Relaxed structures: RbNa2AgO2

In RbNa2AgO2, a fraction x of the O atoms was replaced by S. Every composition used one cell of 12 atoms with 4 of these sites, and the atoms and the lattice relaxed.

RbNa2AgO2 (Pnnm), relaxed in r2SCAN (our DFT code):
{"group": "Pnnm", "cell": {"a": 5.643, "b": 10.037, "c": 3.996}, "sites": [["Ag", "2c", 0, 0.5, 0], ["Na", "4g", 0.07, 0.729, 0.5], ["O", "4g", 0.2274, 0.6559, 0], ["Rb", "2a", 0, 0, 0]]}

RbNa2AgO2 (Pnnm), relaxed in vdW-DF3-opt2 (Quantum ESPRESSO):
{"group": "Pnnm", "cell": {"a": 5.644, "b": 10.04, "c": 4.003}, "sites": [["Ag", "2c", 0, 0.5, 0], ["Na", "4g", 0.0721, 0.7291, 0.5], ["O", "4g", 0.2294, 0.6555, 0], ["Rb", "2a", 0, 0, 0]]}

RbNa2AgO2 (Pnnm), relaxed in LDA (VASP):
{"group": "Pnnm", "cell": {"a": 5.509, "b": 9.832, "c": 3.921}, "sites": [["Ag", "2c", 0, 0.5, 0], ["Na", "4g", 0.0761, 0.7307, 0.5], ["O", "4g", 0.2317, 0.6546, 0], ["Rb", "2a", 0, 0, 0]]}

RbNa2AgO2 (Pnnm), relaxed in PBE0+SOC (our DFT code):
{"group": "Pnnm", "cell": {"a": 5.633, "b": 10.234, "c": 3.99}, "sites": [["Ag", "2c", 0, 0.5, 0], ["Na", "4g", 0.0671, 0.7287, 0.5], ["O", "4g", 0.2253, 0.6537, 0], ["Rb", "2a", 0, 0, 0]]}

Rb2Na4Ag2SO3 (Pm), relaxed in PBEsol (our DFT code):
{"group": "Pm", "cell": {"a": 5.767, "b": 4.14, "c": 10.7, "beta": 90.06}, "sites": [["Ag", "1a", 0.013, 0, 0.472], ["Ag", "1b", 0.4971, 0.5, 0.0166], ["Na", "1a", 0.4063, 0, 0.8019], ["Na", "1a", 0.5647, 0, 0.2196], ["Na", "1b", 0.0653, 0.5, 0.2611], ["Na", "1b", 0.978, 0.5, 0.7441], ["O", "1a", 0.2209, 0, 0.3205], ["O", "1b", 0.2657, 0.5, 0.8773], ["O", "1b", 0.7225, 0.5, 0.1597], ["Rb", "1a", 0.9983, 0, 0.0207], ["Rb", "1b", 0.4953, 0.5, 0.4631], ["S", "1a", 0.7728, 0, 0.6433]]}

Rb2Na4Ag2SO3 (Pm), relaxed in PBE0+SOC (our DFT code):
{"group": "Pm", "cell": {"a": 5.819, "b": 4.157, "c": 10.783, "beta": 90.16}, "sites": [["Ag", "1a", 0.0148, 0, 0.4723], ["Ag", "1b", 0.4969, 0.5, 0.0169], ["Na", "1a", 0.405, 0, 0.8011], ["Na", "1a", 0.5622, 0, 0.2198], ["Na", "1b", 0.063, 0.5, 0.2607], ["Na", "1b", 0.9815, 0.5, 0.7445], ["O", "1a", 0.2191, 0, 0.3196], ["O", "1b", 0.2679, 0.5, 0.8767], ["O", "1b", 0.7193, 0.5, 0.1614], ["Rb", "1a", 0.9968, 0, 0.0203], ["Rb", "1b", 0.4971, 0.5, 0.4616], ["S", "1a", 0.7763, 0, 0.6451]]}

Rb2Na4Ag2SO3 (Pm), relaxed in HSE06 (our DFT code):
{"group": "Pm", "cell": {"a": 5.824, "b": 4.157, "c": 10.793, "beta": 90.17}, "sites": [["Ag", "1a", 0.0149, 0, 0.4724], ["Ag", "1b", 0.4969, 0.5, 0.0169], ["Na", "1a", 0.4054, 0, 0.8012], ["Na", "1a", 0.5616, 0, 0.2196], ["Na", "1b", 0.0625, 0.5, 0.2609], ["Na", "1b", 0.982, 0.5, 0.7444], ["O", "1a", 0.2189, 0, 0.3196], ["O", "1b", 0.2682, 0.5, 0.8766], ["O", "1b", 0.719, 0.5, 0.1614], ["Rb", "1a", 0.9968, 0, 0.0204], ["Rb", "1b", 0.4972, 0.5, 0.4616], ["S", "1a", 0.7765, 0, 0.6451]]}

Rb2Na4Ag2SO3 (Pm), relaxed in LDA (SIESTA):
{"group": "Pm", "cell": {"a": 5.772, "b": 4.077, "c": 10.116, "beta": 90.02}, "sites": [["Ag", "1a", 0.0159, 0, 0.4724], ["Ag", "1b", 0.4956, 0.5, 0.0206], ["Na", "1a", 0.3902, 0, 0.8012], ["Na", "1a", 0.5793, 0, 0.223], ["Na", "1b", 0.0795, 0.5, 0.2568], ["Na", "1b", 0.9712, 0.5, 0.7419], ["O", "1a", 0.2309, 0, 0.3153], ["O", "1b", 0.2528, 0.5, 0.8802], ["O", "1b", 0.7298, 0.5, 0.1673], ["Rb", "1a", 0.9958, 0, 0.022], ["Rb", "1b", 0.4998, 0.5, 0.4532], ["S", "1a", 0.7591, 0, 0.6459]]}

RbNa2AgSO (Pmn21), relaxed in PBEsol (our DFT code):
{"group": "Pmn2_1", "cell": {"a": 4.281, "b": 6.169, "c": 10.835}, "sites": [["Ag", "2a", 0, 0.7244, 0.4961], ["Na", "2a", 0, 0.2477, 0.2228], ["Na", "2a", 0, 0.3464, 0.7899], ["O", "2a", 0, 0.5143, 0.3549], ["Rb", "2a", 0, 0.7662, 0.98], ["S", "2a", 0, 0.971, 0.6563]]}

RbNa2AgSO (Pmn21), relaxed in vdW-DF3-opt2 (Quantum ESPRESSO):
{"group": "Pmn2_1", "cell": {"a": 4.301, "b": 6.241, "c": 10.662}, "sites": [["Ag", "2a", 0, 0.7256, 0.4965], ["Na", "2a", 0, 0.2447, 0.2216], ["Na", "2a", 0, 0.3532, 0.7878], ["O", "2a", 0, 0.5131, 0.3527], ["Rb", "2a", 0, 0.7655, 0.9809], ["S", "2a", 0, 0.9745, 0.6605]]}

RbNa2AgSO (Pmn21), relaxed in LDA (VASP):
{"group": "Pmn2_1", "cell": {"a": 4.193, "b": 6.099, "c": 10.539}, "sites": [["Ag", "2a", 0, 0.7262, 0.4974], ["Na", "2a", 0, 0.2491, 0.2209], ["Na", "2a", 0, 0.3505, 0.7897], ["O", "2a", 0, 0.5121, 0.3555], ["Rb", "2a", 0, 0.765, 0.9775], ["S", "2a", 0, 0.9759, 0.659]]}

RbNa2AgSO (Pmn21), relaxed in PBE0+SOC (our DFT code):
{"group": "Pmn2_1", "cell": {"a": 4.304, "b": 6.184, "c": 11.039}, "sites": [["Ag", "2a", 0, 0.7258, 0.4937], ["Na", "2a", 0, 0.2428, 0.2279], ["Na", "2a", 0, 0.348, 0.7881], ["O", "2a", 0, 0.5173, 0.3525], ["Rb", "2a", 0, 0.7616, 0.9823], ["S", "2a", 0, 0.9688, 0.6555]]}

RbNa2AgSO (Pmn21), relaxed in HSE06 (our DFT code):
{"group": "Pmn2_1", "cell": {"a": 4.305, "b": 6.188, "c": 11.049}, "sites": [["Ag", "2a", 0, 0.7257, 0.4937], ["Na", "2a", 0, 0.2431, 0.2278], ["Na", "2a", 0, 0.3478, 0.7882], ["O", "2a", 0, 0.5175, 0.3524], ["Rb", "2a", 0, 0.7619, 0.9823], ["S", "2a", 0, 0.9686, 0.6555]]}

Rb2Na4Ag2S3O (Pm), relaxed in PBEsol (VASP) (doubtful: two programs disagree under PBEsol):
{"group": "Pm", "cell": {"a": 6.532, "b": 4.673, "c": 10.257, "beta": 92.48}, "sites": [["Ag", "1a", 0.9962, 0, 0.4536], ["Ag", "1b", 0.4991, 0.5, 0.0177], ["Na", "1a", 0.4741, 0, 0.2384], ["Na", "1a", 0.551, 0, 0.7943], ["Na", "1b", 0.0674, 0.5, 0.7133], ["Na", "1b", 0.8763, 0.5, 0.2697], ["O", "1a", 0.7995, 0, 0.2975], ["Rb", "1a", 0.9878, 0, 0.0424], ["Rb", "1b", 0.5084, 0.5, 0.501], ["S", "1a", 0.2272, 0, 0.6289], ["S", "1b", 0.2824, 0.5, 0.1894], ["S", "1b", 0.7307, 0.5, 0.8538]]}

Rb2Na4Ag2S3O (Pm), relaxed in PBE0+SOC (our DFT code):
{"group": "Pm", "cell": {"a": 6.496, "b": 4.625, "c": 10.848, "beta": 92.08}, "sites": [["Ag", "1a", 0.9915, 0, 0.4598], ["Ag", "1b", 0.4979, 0.5, 0.0158], ["Na", "1a", 0.4805, 0, 0.2356], ["Na", "1a", 0.5601, 0, 0.7808], ["Na", "1b", 0.068, 0.5, 0.7178], ["Na", "1b", 0.8865, 0.5, 0.2781], ["O", "1a", 0.7957, 0, 0.3102], ["Rb", "1a", 0.9821, 0, 0.0451], ["Rb", "1b", 0.497, 0.5, 0.4872], ["S", "1a", 0.2249, 0, 0.6279], ["S", "1b", 0.2846, 0.5, 0.1848], ["S", "1b", 0.7312, 0.5, 0.8568]]}

Rb2Na4Ag2S3O (Pm), relaxed in HSE06 (our DFT code):
{"group": "Pm", "cell": {"a": 6.5, "b": 4.622, "c": 10.877, "beta": 92.07}, "sites": [["Ag", "1a", 0.9912, 0, 0.4603], ["Ag", "1b", 0.498, 0.5, 0.0157], ["Na", "1a", 0.4812, 0, 0.2352], ["Na", "1a", 0.5598, 0, 0.7807], ["Na", "1b", 0.0673, 0.5, 0.7176], ["Na", "1b", 0.8874, 0.5, 0.2787], ["O", "1a", 0.7955, 0, 0.3109], ["Rb", "1a", 0.9824, 0, 0.0447], ["Rb", "1b", 0.4964, 0.5, 0.4867], ["S", "1a", 0.2248, 0, 0.6279], ["S", "1b", 0.2848, 0.5, 0.1846], ["S", "1b", 0.7313, 0.5, 0.8569]]}

RbNa2AgS2 (Pnnm), relaxed in PBEsol (our DFT code):
{"group": "Pnnm", "cell": {"a": 7.03, "b": 9.604, "c": 4.875}, "sites": [["Ag", "2c", 0, 0.5, 0], ["Na", "4g", 0.0925, 0.7271, 0.5], ["Rb", "2a", 0, 0, 0], ["S", "4g", 0.2403, 0.6644, 0]]}

RbNa2AgS2 (Pnnm), relaxed in PBE0+SOC (our DFT code):
{"group": "Pnnm", "cell": {"a": 6.997, "b": 10.409, "c": 4.809}, "sites": [["Ag", "2c", 0, 0.5, 0], ["Na", "4g", 0.0787, 0.7231, 0.5], ["Rb", "2a", 0, 0, 0], ["S", "4g", 0.2346, 0.6603, 0]]}

RbNa2AgS2 (Pnnm), relaxed in HSE06 (our DFT code):
{"group": "Pnnm", "cell": {"a": 6.997, "b": 10.459, "c": 4.804}, "sites": [["Ag", "2c", 0, 0.5, 0], ["Na", "4g", 0.0777, 0.7226, 0.5], ["Rb", "2a", 0, 0, 0], ["S", "4g", 0.2344, 0.6599, 0]]}
